Relaxed structures: Fe2CoNiB4

In Fe2CoNiB4, every Co atom was replaced by Mn or Pd. Each began in the structure of Fe2CoNiB4, and the atoms and the lattice relaxed within its symmetry.

Fe2MnNiB4 (Pm), spin-polarized, relaxed in LDA (VASP):
{"group": "Pm", "cell": {"a": 3.954, "b": 2.941, "c": 5.24, "beta": 90.42}, "sites": [["B", "1a", 0.1178, 0, 0.9638], ["B", "1a", 0.384, 0, 0.469], ["B", "1b", 0.6197, 0.5, 0.5363], ["B", "1b", 0.8819, 0.5, 0.0318], ["Fe", "1a", 0.623, 0, 0.8305], ["Fe", "1a", 0.8774, 0, 0.316], ["Mn", "1b", 0.3762, 0.5, 0.1795], ["Ni", "1b", 0.12, 0.5, 0.6732]]}

Fe2PdNiB4 (Pm), relaxed in LDA (VASP):
{"group": "Pm", "cell": {"a": 3.978, "b": 3.065, "c": 5.325, "beta": 91.48}, "sites": [["B", "1a", 0.0993, 0, 0.0422], ["B", "1a", 0.3885, 0, 0.5148], ["B", "1b", 0.641, 0.5, 0.4578], ["B", "1b", 0.8708, 0.5, 0.9801], ["Fe", "1a", 0.6306, 0, 0.1848], ["Fe", "1a", 0.869, 0, 0.6689], ["Ni", "1b", 0.1269, 0.5, 0.3272], ["Pd", "1b", 0.3739, 0.5, 0.8242]]}
